Relaxed structures: YAlSi

Films of YAlSi with (110) faces were cut to different thicknesses. Each has the bulk's composition, and bare surfaces. The in-plane lattice was held at the bulk's, and all atoms relaxed.

The (110) surface of YAlSi (Cmcm), 3.7 Å film, relaxed in PBE (VASP):
6
Lattice="5.7171 0 0 0 5.5314 0 0 0 15.9935" pbc="T T F"
Si 1.429 5.248 6.719
Y 4.288 4.551 6.78
Al 0 1.452 7.997
Al 2.859 1.452 7.997
Y 1.429 3.884 9.213
Si 4.288 3.188 9.274

The (110) surface of YAlSi (Cmcm), 7.5 Å film, relaxed in PBE (VASP):
12
Lattice="5.7171 0 0 0 5.5314 0 0 0 19.7282" pbc="T T F"
Si 1.429 5.47 6.488
Y 4.288 4.484 6.865
Al 2.879 1.411 8.016
Al 5.697 1.411 8.016
Y 1.429 4.059 9.109
Si 4.288 3.155 9.42
Si 1.429 1.201 10.308
Y 4.288 0.297 10.62
Al 0.02 2.945 11.712
Al 2.838 2.945 11.712
Y 1.429 5.404 12.863
Si 4.288 4.418 13.24

The (110) surface of YAlSi (Cmcm), 11.2 Å film, relaxed in PBE (VASP):
18
Lattice="5.7171 0 0 0 5.5314 0 0 0 23.4628" pbc="T T F"
Si 1.429 5.362 6.495
Y 4.288 4.46 6.886
Al 2.876 1.404 7.985
Al 5.7 1.404 7.985
Y 1.429 4.067 9.155
Si 4.288 3.134 9.434
Si 1.429 1.234 10.213
Y 4.288 0.298 10.622
Al 0 2.904 11.731
Al 2.859 2.904 11.731
Y 1.429 5.51 12.841
Si 4.288 4.573 13.25
Si 1.429 2.674 14.029
Y 4.288 1.74 14.308
Al 0.018 4.403 15.478
Al 2.841 4.403 15.478
Y 1.429 1.347 16.577
Si 4.288 0.446 16.968

The (110) surface of YAlSi (Cmcm), 14.9 Å film, relaxed in PBE (VASP):
24
Lattice="5.7171 0 0 0 5.5314 0 0 0 27.1975" pbc="T T F"
Si 1.429 5.326 6.504
Y 4.288 4.456 6.872
Al 2.869 1.399 7.976
Al 5.707 1.399 7.976
Y 1.429 4.072 9.178
Si 4.288 3.123 9.419
Si 1.429 1.228 10.212
Y 4.288 0.3 10.641
Al 2.868 2.901 11.72
Al 5.708 2.901 11.72
Y 1.429 5.51 12.877
Si 4.288 4.561 13.256
Si 1.429 2.699 13.941
Y 4.288 1.75 14.32
Al 0.009 4.358 15.478
Al 2.849 4.358 15.478
Y 1.429 1.428 16.556
Si 4.288 0.5 16.986
Si 1.429 4.137 17.779
Y 4.288 3.188 18.019
Al 0.01 0.329 19.221
Al 2.849 0.329 19.221
Y 1.429 2.803 20.325
Si 4.288 1.933 20.694
